Computed properties of Ag3PdAl3 (I4mm)

Ag3PdAl3 was modelled from Ag4Al3 (Immm) by replacing 25% of the Ag by Pd in an ordered pattern.

How was it computed?
The geometry is from r2SCAN (500 eV cutoff) under symmetry constraints. Values from PBEsol, the machine-learned potential PET-OMAD-S and r2SCAN+D3(BJ) follow a separate relaxation.

Computing times, on virtual CPUs of a shared AMD EPYC server
Method | k-points | One run
r2SCAN | 13×13×13 | 2.8 min on 1 CPU
PBEsol | 13×13×13 | 2.5 min on 1 CPU
r2SCAN+D3(BJ) | 13×13×13 | 2.2 min on 1 CPU
PET-OMAD-S | n/a | under 1 s on 1 CPU
One run is the wall time to compute the 7-atom cell from scratch, at fixed geometry with those k-points, plus any analysis of its bands, orbitals and charges, which differs between methods.

The cell's proportions changed by 28% as it relaxed. A machine-learned potential finds that this structure, once disturbed, distorts and gains at least 8 meV per atom. The density of states is a broadened average over interpolated bands, and can be 20% or more from the value at the Fermi level itself.

Where are the atoms?
The crystal is tetragonal, I4mm (No. 107), with a = 3.316 Å, c = 20.210 Å. Its sites are Al 2a (0, 0, 0.9961), 2a (0, 0, 0.7157), 2a (0, 0, 0.2938); Pd 2a (0, 0, 0.8445); Ag 2a (0, 0, 0.1514), 2a (0, 0, 0.5700), 2a (0, 0, 0.4286).

What does the calculation predict?
Method | Formation energy (eV/atom) | Volume per atom (Å³) | Density of states within 0.4 eV of E_F (states/eV per atom)
r2SCAN | −0.250 | 15.87 | 0.26
PBEsol | −0.298 | 15.64 | 0.28
PET-OMAD-S | −0.291 | 15.62 | n/a
r2SCAN+D3(BJ) | −0.252 | 15.55 | 0.26

It has no band gap in r2SCAN. The force field EAM disagrees on the volume per atom, giving 17.10 Å³.

What is known of its stability?
At 0 K, r2SCAN finds no imaginary vibration at the zone centre, though PBEsol finds almost no stiffness against one strain.